Trigonal CaSn2 from first principles

The starting structure is a calculated one from the Alexandria database (agm002141798).

How was it computed?
r2SCAN: meta-GGA DFT (VASP), gave the structure
HSE06: hybrid DFT (VASP), at the r2SCAN geometry
PBEsol: plane-wave DFT (GPAW), relaxed for itself
SevenNet-0: machine-learned potential, relaxed for itself

Computing times, on virtual CPUs of a shared Intel Xeon server
Method | k-points | One run
r2SCAN (VASP) | 10×10×10 | not given
r2SCAN (GPAW) | 10×10×10 | 6.8 min on 4 CPUs
PBEsol (GPAW) | 10×10×10 | 3.2 min on 2 CPUs
mBEEF (VASP) | 10×10×10 | not given
MS0 (VASP) | 10×10×10 | not given
HSE06 (VASP) | 10×10×10 | not given
SevenNet-0 | n/a | under 1 s on 1 CPU
One run is the wall time to compute the 3-atom cell from scratch, at fixed geometry with those k-points, plus any analysis of its bands, orbitals and charges, which differs between methods. HSE06 (VASP) takes its exact exchange from every second k-point along each axis.

The Fermi velocity is from interpolated bands, which at times puts it 10 to 20% too low. HSE06 tends to make a metal's bands too wide and its moments too large, so a GGA is often nearer to measurement. The density of states is a broadened average over interpolated bands, and can be 20% or more from the value at the Fermi level itself.

What does the calculation predict?
Formation energy (eV/atom): r2SCAN gives −0.549, PBEsol gives −0.509, SevenNet-0 gives −0.462
Volume per atom (Å³): r2SCAN gives 31.56, PBEsol gives 30.46, SevenNet-0 gives 31.51
Bulk modulus (GPa): PBEsol gives 41, SevenNet-0 gives 29
Density of states at E_F (states/eV per atom): r2SCAN gives 0.18, HSE06 gives 0.15, PBEsol gives 0.22
Shear modulus (GPa): PBEsol gives 27, SevenNet-0 gives 10
Debye temperature from elasticity (K): PBEsol gives 244, SevenNet-0 gives 149
Highest phonon at Γ (cm⁻¹): PBEsol gives 188, SevenNet-0 gives 140
Mean Fermi velocity (10⁵ m/s): r2SCAN gives 4.4, HSE06 gives 5.1, PBEsol gives 4.7

It has no band gap in r2SCAN, and the states at the Fermi level are mainly Sn p and Ca d. It has none in HSE06 either.

What is known of its stability?
At 0 K, PBEsol finds no imaginary vibration at the zone centre.

Where are the atoms?
The crystal is trigonal (R-3m). Its primitive cell in fractional coordinates:
a, b, c = 4.463, 4.463, 6.065 Å; α, β, γ = 90°, 111.59°, 120°
Ca 0 0 0
Sn 0.4152 0.2076 0.6228
Sn 0.5848 0.7924 0.3772